Relaxed structures: WMoN

In WMoN, every Mo atom was replaced by Ti, V or Ru. Each began in the structure of WMoN, and the atoms and the lattice relaxed within its symmetry.

WMoN (P2/m), relaxed in PBEsol:
{"group": "P2/m", "cell": {"a": 4.983, "b": 2.868, "c": 5.236, "beta": 108.54}, "sites": [["Mo", "2m", 0.2436, 0, 0.7265], ["N", "1a", 0, 0, 0], ["N", "1e", 0.5, 0.5, 0], ["W", "2n", 0.2594, 0.5, 0.2706]]}

WMoN (P2/m), relaxed in r2SCAN+SOC:
{"group": "P2/m", "cell": {"a": 4.991, "b": 2.871, "c": 5.298, "beta": 108.44}, "sites": [["Mo", "2m", 0.2429, 0, 0.7244], ["N", "1a", 0, 0, 0], ["N", "1e", 0.5, 0.5, 0], ["W", "2n", 0.2605, 0.5, 0.2713]]}

WTiN (P2/m), unstable to distortion according to a learned potential, relaxed in PBEsol:
{"group": "P2/m", "cell": {"a": 5.131, "b": 2.844, "c": 5.192, "beta": 109.76}, "sites": [["N", "1a", 0, 0, 0], ["N", "1e", 0.5, 0.5, 0], ["Ti", "2m", 0.2415, 0, 0.7565], ["W", "2n", 0.2746, 0.5, 0.2694]]}

WTiN (P2/m), unstable to distortion according to a learned potential, relaxed in r2SCAN+SOC:
{"group": "P2/m", "cell": {"a": 5.134, "b": 2.835, "c": 5.298, "beta": 110.12}, "sites": [["N", "1a", 0, 0, 0], ["N", "1e", 0.5, 0.5, 0], ["Ti", "2m", 0.237, 0, 0.7561], ["W", "2n", 0.2785, 0.5, 0.2734]]}

WVN (P2/m), relaxed in PBEsol:
{"group": "P2/m", "cell": {"a": 4.791, "b": 2.832, "c": 5.019, "beta": 104.23}, "sites": [["N", "1a", 0, 0, 0], ["N", "1e", 0.5, 0.5, 0], ["V", "2m", 0.2742, 0, 0.7513], ["W", "2n", 0.2387, 0.5, 0.2827]]}

WVN (P2/m), relaxed in r2SCAN+SOC:
{"group": "P2/m", "cell": {"a": 4.796, "b": 2.835, "c": 5.065, "beta": 103.71}, "sites": [["N", "1a", 0, 0, 0], ["N", "1e", 0.5, 0.5, 0], ["V", "2m", 0.2765, 0, 0.749], ["W", "2n", 0.2363, 0.5, 0.2839]]}

WRuN (P2/m), relaxed in PBEsol:
{"group": "P2/m", "cell": {"a": 4.923, "b": 2.835, "c": 5.117, "beta": 107.36}, "sites": [["N", "1a", 0, 0, 0], ["N", "1e", 0.5, 0.5, 0], ["Ru", "2m", 0.2343, 0, 0.6985], ["W", "2n", 0.2663, 0.5, 0.2715]]}

WRuN (P2/m), relaxed in r2SCAN+SOC:
{"group": "P2/m", "cell": {"a": 4.953, "b": 2.844, "c": 5.141, "beta": 107.37}, "sites": [["N", "1a", 0, 0, 0], ["N", "1e", 0.5, 0.5, 0], ["Ru", "2m", 0.234, 0, 0.6978], ["W", "2n", 0.2684, 0.5, 0.2726]]}

WTiN (P2/m), held on the lattice of WMoN, relaxed in r2SCAN:
{"group": "P2/m", "cell": {"a": 4.992, "b": 2.871, "c": 5.296, "beta": 108.43}, "sites": [["N", "1a", 0, 0, 0], ["N", "1e", 0.5, 0.5, 0], ["Ti", "2m", 0.2431, 0, 0.7539], ["W", "2n", 0.2719, 0.5, 0.2733]]}

WTiN (P2/m), held on the lattice of WMoN, relaxed in PBEsol:
{"group": "P2/m", "cell": {"a": 4.983, "b": 2.868, "c": 5.236, "beta": 108.54}, "sites": [["N", "1a", 0, 0, 0], ["N", "1e", 0.5, 0.5, 0], ["Ti", "2m", 0.2457, 0, 0.7537], ["W", "2n", 0.2689, 0.5, 0.2701]]}

WTiN (P2/m), held on the lattice of WMoN, relaxed in r2SCAN+SOC:
{"group": "P2/m", "cell": {"a": 4.991, "b": 2.871, "c": 5.298, "beta": 108.44}, "sites": [["N", "1a", 0, 0, 0], ["N", "1e", 0.5, 0.5, 0], ["Ti", "2m", 0.2431, 0, 0.7543], ["W", "2n", 0.272, 0.5, 0.2736]]}
